Relaxed structures: BiSeO3Cl

One point defect at a time was put into BiSeO3Cl: O vacancy (site 3 of 3); O interstitial; Se interstitial. The perfect cell has 24 atoms. Its lattice was held, and the atoms relaxed.

BiSeO3Cl (P212121), relaxed in r2SCAN+D3(BJ)-ATM:
{"group": "P2_12_12_1", "cell": {"a": 6.38, "b": 7.961, "c": 8.634}, "sites": [["Bi", "4a", 0.0338, 0.1924, 0.329], ["Cl", "4a", 0.2379, 0.5187, 0.8529], ["O", "4a", 0.1233, 0.8873, 0.349], ["O", "4a", 0.1588, 0.8797, 0.9616], ["O", "4a", 0.2329, 0.155, 0.1263], ["Se", "4a", 0.1447, 0.0957, 0.9479]]}

A neutral O vacancy (site 3 of 3) in BiSeO3Cl (P212121), 24-atom cell, relaxed in HSE06:
23
Lattice="6.7238 0 0 0 8.0261 0 0 0 8.6705" pbc="T T T"
O 4.542 4.998 0.302
Se 4.442 3.299 0.408
O 5.943 3.124 1.198
Cl 5.116 7.904 1.32
Bi 6.484 5.5 1.527
Bi 0.411 1.431 2.538
Cl 1.682 3.844 2.888
O 0.925 7.13 2.977
O 5.189 5.232 3.245
O 2.359 0.953 3.821
Se 2.372 7.278 3.885
O 5.389 2.99 4.631
Se 5.547 4.681 4.812
O 1.783 6.982 5.457
O 4.04 4.893 5.569
Cl 4.917 0.12 5.714
Bi 3.582 2.411 5.868
Bi 3.005 6.503 7.202
Cl 1.659 4.199 7.438
O 4.907 2.835 7.514
O 2.606 0.956 7.744
Se 1.015 0.749 8.365
O 1.153 7.048 8.48

A neutral O vacancy (site 3 of 3) in BiSeO3Cl (P212121), 24-atom cell, relaxed in PBEsol:
23
Lattice="6.478 0 0 0 7.9237 0 0 0 8.694" pbc="T T T"
O 4.351 4.974 0.245
Se 4.238 3.246 0.349
O 5.736 3.087 1.207
Cl 4.859 7.839 1.287
Bi 6.305 5.451 1.499
Bi 0.333 1.446 2.614
Cl 1.672 3.827 2.94
O 0.888 7.051 2.981
O 4.937 5.205 3.222
O 2.3 0.991 3.905
Se 2.332 7.182 3.951
O 5.233 2.903 4.571
Se 5.392 4.62 4.766
O 1.662 6.858 5.501
O 3.882 4.806 5.594
Cl 4.791 0.072 5.705
Bi 3.39 2.379 5.863
Bi 2.967 6.426 7.249
O 4.8 2.763 7.499
Cl 1.579 4.092 7.521
O 2.531 0.942 7.748
Se 0.925 0.757 8.425
O 1.075 6.928 8.538

A neutral O vacancy (site 3 of 3) in BiSeO3Cl (P212121), 24-atom cell, relaxed in r2SCAN:
23
Lattice="6.5398 0 0 0 7.9972 0 0 0 8.6479" pbc="T T T"
O 4.361 4.977 0.291
Se 4.272 3.26 0.39
O 5.767 3.105 1.22
Cl 4.879 7.872 1.304
Bi 6.33 5.494 1.49
Bi 0.361 1.443 2.581
Cl 1.694 3.835 2.914
O 0.887 7.095 2.964
O 5.018 5.233 3.224
O 2.344 0.947 3.816
Se 2.345 7.227 3.884
O 5.299 2.976 4.598
Se 5.44 4.684 4.783
O 1.722 6.951 5.455
O 3.928 4.872 5.572
Cl 4.868 0.11 5.676
Bi 3.46 2.388 5.823
Bi 2.973 6.471 7.208
O 4.803 2.81 7.482
Cl 1.55 4.181 7.45
O 2.56 0.971 7.706
Se 0.959 0.779 8.345
O 1.083 7.034 8.459

A neutral O vacancy (site 3 of 3) in BiSeO3Cl (P212121), 24-atom cell, relaxed in r2SCAN+D3(BJ)-ATM:
23
Lattice="6.3799 0 0 0 7.9606 0 0 0 8.6335" pbc="T T T"
O 4.195 4.947 0.313
Se 4.114 3.228 0.393
O 5.594 3.079 1.25
Cl 4.693 7.826 1.312
Bi 6.183 5.457 1.471
Bi 0.339 1.428 2.599
Cl 1.702 3.808 2.919
O 0.897 7.053 2.926
O 4.901 5.217 3.229
O 2.335 0.943 3.8
Se 2.338 7.184 3.872
O 5.232 2.965 4.602
Se 5.363 4.676 4.777
O 1.677 6.917 5.428
O 3.859 4.851 5.584
Cl 4.807 0.113 5.669
Bi 3.369 2.388 5.798
Bi 2.909 6.458 7.202
Cl 1.454 4.167 7.414
O 4.689 2.799 7.481
O 2.484 0.974 7.674
Se 0.888 0.794 8.332
O 1.001 7.008 8.419

A neutral O interstitial in BiSeO3Cl (P212121), 24-atom cell, relaxed in HSE06:
25
Lattice="6.7238 0 0 0 8.0261 0 0 0 8.6705" pbc="T T T"
O 4.695 5.056 0.273
Se 4.473 3.361 0.444
O 1.588 1.204 1.082
Cl 4.158 0.114 1.236
O 5.938 3.066 1.239
O 5.752 7.733 1.418
Bi 6.565 5.58 1.526
Bi 0.294 1.475 2.797
Cl 1.634 3.793 3.126
O 0.908 7.094 3.059
O 5.205 5.282 3.202
Se 2.35 7.282 3.936
O 2.182 0.953 4.053
O 5.476 3.044 4.596
Se 5.63 4.736 4.756
O 1.797 6.767 5.459
Cl 4.962 0.168 5.63
O 4.138 4.925 5.558
Bi 3.598 2.502 5.843
Bi 3.097 6.481 7.15
O 2.447 0.894 7.328
Cl 1.77 4.17 7.445
O 4.885 2.811 7.555
Se 1.023 0.695 8.218
O 1.184 7.025 8.358

A neutral O interstitial in BiSeO3Cl (P212121), 24-atom cell, relaxed in PBEsol:
25
Lattice="6.478 0 0 0 7.9237 0 0 0 8.694" pbc="T T T"
O 4.466 5.019 0.249
Se 4.245 3.289 0.419
O 1.597 1.2 1.1
Cl 3.903 0.196 1.257
O 5.723 3.029 1.265
O 5.533 7.694 1.397
Bi 6.367 5.491 1.501
Bi 0.236 1.436 2.836
O 0.902 7.011 3.048
Cl 1.638 3.78 3.147
O 4.968 5.243 3.196
Se 2.345 7.172 3.981
O 2.166 0.975 4.099
O 5.33 2.961 4.577
Se 5.499 4.68 4.731
O 1.701 6.637 5.48
Cl 4.847 0.138 5.645
O 4.011 4.857 5.603
Bi 3.407 2.48 5.829
Bi 3.039 6.411 7.196
O 2.317 0.876 7.308
Cl 1.65 4.091 7.479
O 4.742 2.722 7.57
Se 0.911 0.698 8.276
O 1.07 6.897 8.384

A neutral O interstitial in BiSeO3Cl (P212121), 24-atom cell, relaxed in r2SCAN:
25
Lattice="6.5398 0 0 0 7.9972 0 0 0 8.6479" pbc="T T T"
O 4.506 5.04 0.283
Se 4.289 3.323 0.449
O 1.559 1.215 1.074
Cl 3.97 0.143 1.241
O 5.759 3.041 1.268
O 5.584 7.717 1.411
Bi 6.421 5.544 1.492
Bi 0.257 1.45 2.818
O 0.915 7.06 3.02
Cl 1.679 3.779 3.126
O 5.057 5.282 3.193
Se 2.35 7.224 3.934
O 2.192 0.941 4.044
O 5.39 3.035 4.589
Se 5.535 4.743 4.744
O 1.73 6.722 5.444
Cl 4.916 0.168 5.619
O 4.035 4.917 5.567
Bi 3.465 2.498 5.794
Bi 3.039 6.459 7.156
O 2.35 0.902 7.271
Cl 1.636 4.155 7.425
O 4.753 2.782 7.542
Se 0.931 0.719 8.192
O 1.081 7.003 8.316

A neutral O interstitial in BiSeO3Cl (P212121), 24-atom cell, relaxed in r2SCAN+D3(BJ)-ATM:
25
Lattice="6.3799 0 0 0 7.9606 0 0 0 8.6335" pbc="T T T"
O 4.334 5.015 0.313
Se 4.122 3.295 0.462
O 1.506 1.22 1.046
Cl 3.818 0.152 1.231
O 5.579 3.021 1.306
O 5.424 7.673 1.433
Bi 6.276 5.502 1.479
Bi 0.241 1.428 2.826
O 0.939 7.022 2.977
Cl 1.707 3.758 3.103
O 4.949 5.257 3.209
Se 2.357 7.181 3.918
O 2.195 0.935 4.024
O 5.327 3.021 4.612
Se 5.467 4.732 4.75
O 1.697 6.681 5.409
Cl 4.859 0.171 5.627
O 3.977 4.9 5.593
Bi 3.373 2.5 5.775
Bi 2.972 6.442 7.15
O 2.247 0.908 7.22
Cl 1.534 4.143 7.389
O 4.627 2.764 7.553
Se 0.842 0.728 8.163
O 0.993 6.974 8.271

A neutral Se interstitial in BiSeO3Cl (P212121), 24-atom cell, relaxed in HSE06:
25
Lattice="6.7238 0 0 0 8.0261 0 0 0 8.6705" pbc="T T T"
Se 4.549 3.365 0.393
O 1.487 1.232 0.972
Se 4.455 6.814 1.001
O 6.051 3.306 1.19
Bi 0.095 5.612 1.578
Cl 4.495 0.786 2.135
Bi 0.373 1.802 2.796
O 0.743 7.293 2.966
Cl 1.99 3.898 3.083
O 5.567 5.12 3.349
Se 2.211 7.358 3.861
O 2.061 0.991 4.2
O 5.737 2.892 4.722
Se 5.809 4.596 4.926
O 1.704 6.649 5.301
O 4.22 4.722 5.545
Cl 4.951 7.939 5.623
Bi 3.68 2.333 5.885
Bi 3.093 6.35 6.986
O 2.542 0.743 7.295
Cl 1.789 3.926 7.315
O 4.942 2.526 7.645
Se 1.052 0.646 8.117
O 1.145 6.982 8.347
O 4.731 4.972 8.49

A neutral Se interstitial in BiSeO3Cl (P212121), 24-atom cell, relaxed in PBEsol:
25
Lattice="6.478 0 0 0 7.9237 0 0 0 8.694" pbc="T T T"
Se 4.301 3.259 0.41
O 1.459 1.269 0.936
Se 4.225 6.637 1.004
O 5.804 3.266 1.255
Bi 0.177 5.522 1.539
Cl 4.279 0.787 2.149
Bi 0.336 1.762 2.839
O 0.786 7.236 2.908
Cl 2.009 3.872 3.125
O 5.371 5.12 3.361
Se 2.222 7.246 3.905
O 2.033 1 4.287
O 5.601 2.831 4.721
Se 5.692 4.572 4.929
O 1.576 6.5 5.293
O 4.093 4.683 5.59
Cl 4.831 7.843 5.614
Bi 3.513 2.32 5.859
Bi 2.976 6.287 7.021
O 2.417 0.735 7.251
Cl 1.643 3.865 7.371
O 4.788 2.447 7.69
Se 0.925 0.686 8.126
O 1.002 6.881 8.334
O 4.508 4.911 8.508

A neutral Se interstitial in BiSeO3Cl (P212121), 24-atom cell, relaxed in r2SCAN:
25
Lattice="6.5398 0 0 0 7.9972 0 0 0 8.6479" pbc="T T T"
Se 4.38 3.33 0.396
O 1.457 1.254 0.949
Se 4.302 6.746 0.994
O 5.877 3.285 1.224
Bi 0.162 5.577 1.525
Cl 4.325 0.796 2.131
Bi 0.345 1.787 2.822
O 0.753 7.279 2.908
Cl 2.027 3.873 3.11
O 5.439 5.126 3.342
Se 2.192 7.299 3.872
O 2.033 0.967 4.245
O 5.636 2.885 4.728
Se 5.703 4.614 4.922
O 1.592 6.575 5.279
O 4.098 4.729 5.535
Cl 4.894 7.933 5.593
Bi 3.555 2.324 5.829
Bi 3.002 6.329 6.976
O 2.45 0.748 7.236
Cl 1.66 3.928 7.35
O 4.817 2.495 7.634
Se 0.958 0.682 8.082
O 1.035 6.966 8.295
O 4.608 4.954 8.446

A neutral Se interstitial in BiSeO3Cl (P212121), 24-atom cell, relaxed in r2SCAN+D3(BJ)-ATM:
25
Lattice="6.3799 0 0 0 7.9606 0 0 0 8.6335" pbc="T T T"
Se 4.236 3.302 0.399
O 1.406 1.25 0.921
Se 4.158 6.714 1.011
O 5.712 3.266 1.259
Bi 0.183 5.539 1.499
Cl 4.178 0.805 2.122
Bi 0.34 1.768 2.829
O 0.772 7.243 2.873
Cl 2.043 3.847 3.099
O 5.32 5.118 3.34
Se 2.177 7.245 3.879
O 2 0.946 4.27
O 5.542 2.878 4.727
Se 5.608 4.61 4.915
O 1.534 6.517 5.261
O 4.01 4.722 5.539
Cl 4.83 7.911 5.58
Bi 3.462 2.319 5.809
Bi 2.93 6.308 6.972
O 2.371 0.749 7.198
Cl 1.572 3.918 7.359
O 4.708 2.479 7.632
Se 0.881 0.693 8.048
O 0.948 6.937 8.246
O 4.486 4.93 8.45
